Relaxed structures: Cu2CdSnO4

Biaxial strain was applied to Cu2CdSnO4 in the (11-20) plane. Positive strain is tensile. The atoms and the rest of the lattice relaxed, so that the only stress is the imposed one.

Cu2CdSnO4 (P-3m1), unstable to distortion according to a learned potential, relaxed in r2SCAN (VASP):
{"group": "P-3m1", "cell": {"a": 3.409, "c": 11.545}, "sites": [["Cd", "1b", 0, 0, 0.5], ["Cu", "2d", "1/3", "2/3", 0.2484], ["O", "2d", "1/3", "2/3", 0.0859], ["O", "2d", "1/3", "2/3", 0.4004], ["Sn", "1a", 0, 0, 0]]}

Cu2CdSnO4 (P-3m1), unstable to distortion according to a learned potential, relaxed in LDA (VASP):
{"group": "P-3m1", "cell": {"a": 3.372, "c": 11.376}, "sites": [["Cd", "1b", 0, 0, 0.5], ["Cu", "2d", "1/3", "2/3", 0.2495], ["O", "2d", "1/3", "2/3", 0.0887], ["O", "2d", "1/3", "2/3", 0.4022], ["Sn", "1a", 0, 0, 0]]}

Cu2CdSnO4 (P-3m1), -0.8% biaxial strain in the (11-20) plane, relaxed in r2SCAN (VASP):
{"group": "C2/m", "cell": {"a": 5.857, "b": 3.441, "c": 11.454, "beta": 90.0}, "sites": [["Cd", "2c", 0, 0, 0.5], ["Cu", "4i", 0.1664, 0.5, 0.7517], ["O", "4i", 0.1657, 0.5, 0.9147], ["O", "4i", 0.1662, 0.5, 0.599], ["Sn", "2a", 0, 0, 0]]}

Cu2CdSnO4 (P-3m1), -0.8% biaxial strain in the (11-20) plane, relaxed in LDA (VASP):
{"group": "C2/m", "cell": {"a": 5.794, "b": 3.408, "c": 11.285, "beta": 90.0}, "sites": [["Cd", "2c", 0, 0, 0.5], ["Cu", "4i", 0.1658, 0.5, 0.7506], ["O", "4i", 0.1652, 0.5, 0.912], ["O", "4i", 0.1658, 0.5, 0.5971], ["Sn", "2a", 0, 0, 0]]}

Cu2CdSnO4 (P-3m1), +0.8% biaxial strain in the (11-20) plane, relaxed in r2SCAN (VASP):
{"group": "C2/m", "cell": {"a": 5.952, "b": 3.378, "c": 11.638, "beta": 90.0}, "sites": [["Cd", "2c", 0, 0, 0.5], ["Cu", "4i", 0.1665, 0.5, 0.7514], ["O", "4i", 0.1668, 0.5, 0.6001], ["O", "4i", 0.1676, 0.5, 0.9135], ["Sn", "2a", 0, 0, 0]]}

Cu2CdSnO4 (P-3m1), +0.8% biaxial strain in the (11-20) plane, relaxed in LDA (VASP):
{"group": "C2/m", "cell": {"a": 5.888, "b": 3.339, "c": 11.467, "beta": 90.0}, "sites": [["Cd", "2c", 0, 0, 0.5], ["Cu", "4i", 0.1677, 0.5, 0.7504], ["O", "4i", 0.1675, 0.5, 0.5985], ["O", "4i", 0.168, 0.5, 0.9106], ["Sn", "2a", 0, 0, 0]]}

Cu2CdSnO4 (P-3m1), +1.6% biaxial strain in the (11-20) plane, relaxed in r2SCAN (VASP):
{"group": "C2/m", "cell": {"a": 5.999, "b": 3.347, "c": 11.731, "beta": 90.0}, "sites": [["Cd", "2c", 0, 0, 0.5], ["Cu", "4i", 0.1669, 0.5, 0.7511], ["O", "4i", 0.167, 0.5, 0.6006], ["O", "4i", 0.1684, 0.5, 0.9129], ["Sn", "2a", 0, 0, 0]]}

Cu2CdSnO4 (P-3m1), +1.6% biaxial strain in the (11-20) plane, relaxed in LDA (VASP):
{"group": "C2/m", "cell": {"a": 5.935, "b": 3.306, "c": 11.558, "beta": 90.0}, "sites": [["Cd", "2c", 0, 0, 0.5], ["Cu", "4i", 0.1684, 0.5, 0.7503], ["O", "4i", 0.1681, 0.5, 0.5992], ["O", "4i", 0.1692, 0.5, 0.9099], ["Sn", "2a", 0, 0, 0]]}

Cu2CdSnO4 (P-3m1), +1.6% biaxial strain in the (11-20) plane, other dimensions held, relaxed in r2SCAN (VASP):
{"group": "C2/m", "cell": {"a": 5.999, "b": 3.409, "c": 11.731, "beta": 90.0}, "sites": [["Cd", "2c", 0, 0, 0.5], ["Cu", "4i", 0.1662, 0.5, 0.751], ["O", "4i", 0.1665, 0.5, 0.6002], ["O", "4i", 0.1672, 0.5, 0.9131], ["Sn", "2a", 0, 0, 0]]}

Cu2CdSnO4 (P-3m1), +1.6% biaxial strain in the (11-20) plane, other dimensions held, relaxed in LDA (VASP):
{"group": "C2/m", "cell": {"a": 5.935, "b": 3.372, "c": 11.558, "beta": 90.0}, "sites": [["Cd", "2c", 0, 0, 0.5], ["Cu", "4i", 0.1672, 0.5, 0.7503], ["O", "4i", 0.1668, 0.5, 0.5988], ["O", "4i", 0.1676, 0.5, 0.9102], ["Sn", "2a", 0, 0, 0]]}
